Computed properties of Pt2Ti3Al5 (P4/mmm)

Pt2Ti3Al5 was derived from Pt2Ni3Al5 (P4/mmm; itself made from NiAl by substitution) by replacing Ni by Ti.

Method
We optimised the atoms and lattice with plane-wave r2SCAN in VASP, keeping the symmetry. For comparison we relaxed it with the machine-learned potential MACE-MPA-0.

Computing times, on virtual CPUs of a shared Intel Xeon server
Method | k-points | One run
r2SCAN (VASP) | 11×11×2 | not given
r2SCAN (GPAW) | 11×11×2 | 2.9 min on 8 CPUs
mBEEF (VASP) | 11×11×2 | not given
MACE-MPA-0 | n/a | under 1 s on 1 CPU
One run is the wall time to compute the 10-atom cell from scratch, at fixed geometry with those k-points, plus any analysis of its bands, orbitals and charges, which differs between methods.

The cell's proportions changed by 29% as it relaxed. The density of states is a broadened average over interpolated bands, and can be 20% or more from the value at the Fermi level itself.

Structure
The crystal is tetragonal (P4/mmm). Its primitive cell in extended XYZ format, in Å:
10
Lattice="2.8868 0 0 0 2.8868 0 0 0 18.4925" pbc="T T T"
Al 1.443 1.443 13.17
Al 1.443 1.443 16.542
Al 1.443 1.443 1.951
Al 1.443 1.443 5.323
Al 1.443 1.443 9.246
Ti 0 0 11.251
Ti 0 0 0
Ti 0 0 7.242
Pt 0 0 14.861
Pt 0 0 3.631

Stability
At 0 K, MACE-MPA-0 finds no imaginary vibration in a supercell of 40 atoms.

Properties
Formation energy (eV/atom): r2SCAN gives −0.700, MACE-MPA-0 gives −0.641
Volume per atom (Å³): r2SCAN gives 15.41, MACE-MPA-0 gives 15.48
Bulk modulus (GPa): MACE-MPA-0 gives 149
Density of states at E_F (states/eV per atom): r2SCAN gives 0.41

It has no band gap in r2SCAN, and the states at the Fermi level are mainly Ti d.